Monoclinic La2YFeRu2Si6 from first principles

La2YFeRu2Si6 was modelled from LaFeSi2 (R-3m) by replacing 33.3% of the La by Y in an ordered pattern, then replacing 66.7% of the Fe by Ru in an ordered pattern.

Method
Structure relaxed by r2SCAN in a DFT program. Relaxed separately: PBEsol and the machine-learned potential PET-OMat-S.

Computing times, on virtual CPUs of a shared AMD EPYC server
Method | k-points | One run
r2SCAN | 6×6×6 | 3.1 min on 1 CPU
PBEsol | 6×6×6 | 1.9 min on 1 CPU
PET-OMat-S | n/a | under 1 s on 1 CPU
One run is the wall time to compute the 12-atom cell from scratch, at fixed geometry with those k-points, plus any analysis of its bands, orbitals and charges, which differs between methods.

The properties listed below are for a state with no moment on Fe. The density of states is a broadened average over interpolated bands, and can be 20% or more from the value at the Fermi level itself.

Properties
Property | r2SCAN | PBEsol | PET-OMat-S
Formation energy (eV/atom) | −0.689 | −0.753 | −0.697
Volume per atom (Å³) | 18.39 | 17.94 | 18.51
Bulk modulus (GPa) | n/a | 130 | 114
Density of states within 0.4 eV of E_F (states/eV per atom) | 0.60 | 0.64 | n/a
Shear modulus (GPa) | n/a | 42 | 37

It has no band gap in r2SCAN.

Stability
At 0 K, r2SCAN finds no imaginary vibration at the zone centre. Its r2SCAN energy of mixing from La2YFe3Si6 and La2YRu3Si6 in the C2/m structure is −3 meV/atom.

Structure
The crystal is monoclinic (C2). Its primitive cell in extended XYZ format, in Å:
12
Lattice="-2.3042 0 5.2418 3.5156 -5.9696 0.0247 7.0313 0 0.0494" pbc="T T T"
Si 4.729 -3.936 2.055
Si 4.761 -0.057 2.051
Si 1.064 -1.97 1.99
Si -0.034 -0.057 3.24
Si 3.663 -1.97 3.301
Si 7.029 -3.936 3.285
Ru 2.364 -0.025 2.646
Ru 2.364 -3.961 2.646
Fe 5.879 -1.99 2.67
Y 3.516 -5.933 0.025
La 3.516 -1.992 0.025
La 7.031 -4.021 0.049